Relaxed structures: Pd3Fe

Biaxial strain was applied to Pd3Fe in the (001) plane. Positive strain is tensile. The atoms and the rest of the lattice relaxed, so that the only stress is the imposed one.

Pd3Fe (Pm-3m), -2.4% biaxial strain in the (001) plane, spin-polarized, relaxed in PBE (VASP):
{"group": "P4/mmm", "cell": {"a": 3.795, "c": 4.006}, "sites": [["Fe", "1a", 0, 0, 0], ["Pd", "1c", 0.5, 0.5, 0], ["Pd", "2e", 0, 0.5, 0.5]]}

Pd3Fe (Pm-3m), -1.2% biaxial strain in the (001) plane, spin-polarized, relaxed in PBE (VASP):
{"group": "P4/mmm", "cell": {"a": 3.841, "c": 3.947}, "sites": [["Fe", "1a", 0, 0, 0], ["Pd", "1c", 0.5, 0.5, 0], ["Pd", "2e", 0, 0.5, 0.5]]}

Pd3Fe (Pm-3m), +1.2% biaxial strain in the (001) plane, spin-polarized, relaxed in PBE (VASP):
{"group": "P4/mmm", "cell": {"a": 3.935, "c": 3.83}, "sites": [["Fe", "1a", 0, 0, 0], ["Pd", "1c", 0.5, 0.5, 0], ["Pd", "2e", 0, 0.5, 0.5]]}

Pd3Fe (Pm-3m), +2.4% biaxial strain in the (001) plane, spin-polarized, relaxed in PBE (VASP):
{"group": "P4/mmm", "cell": {"a": 3.981, "c": 3.769}, "sites": [["Fe", "1a", 0, 0, 0], ["Pd", "1c", 0.5, 0.5, 0], ["Pd", "2e", 0, 0.5, 0.5]]}

Pd3Fe (Pm-3m), +2.4% biaxial strain in the (001) plane, other dimensions held, spin-polarized, relaxed in PBE (VASP):
{"group": "P4/mmm", "cell": {"a": 3.981, "c": 3.888}, "sites": [["Fe", "1a", 0, 0, 0], ["Pd", "1c", 0.5, 0.5, 0], ["Pd", "2e", 0, 0.5, 0.5]]}
